Relaxed structures: Co2Si

In Co2Si, every Co atom was replaced by Ni or Ru. Each began in the structure of Co2Si, and the atoms and the lattice relaxed within its symmetry.

Ru2Si (Pnma), held on the lattice of Co2Si, relaxed in PBEsol (VASP):
{"group": "Pnma", "cell": {"a": 4.806, "b": 3.672, "c": 6.97}, "sites": [["Ru", "4c", 0.0264, 0.25, 0.7824], ["Ru", "4c", 0.1713, 0.25, 0.4355], ["Si", "4c", 0.1905, 0.25, 0.1007]]}
